Relaxed structures: SnCuO2

Sheets with different numbers of (001) layers were taken from layered SnCuO2, stacked as in the bulk. Indices refer to the conventional cell of the ordered crystal (P4mm). Each sheet stands free in vacuum, and its atoms and in-plane lattice relaxed.

A sheet of SnCuO2 (P4mm), 3 layers, relaxed in rVV10:
12
Lattice="3.8568 0 0 0 3.8568 0 0 0 23.2467" pbc="T T F"
Sn 0 0 6.466
O 1.928 0 7.666
O 0 1.928 7.666
Cu 1.928 1.928 8.048
Sn 0 0 10.834
O 1.928 0 12.05
O 0 1.928 12.05
Cu 1.928 1.928 12.422
Sn 0 0 15.208
O 1.928 0 16.423
O 0 1.928 16.423
Cu 1.928 1.928 16.789
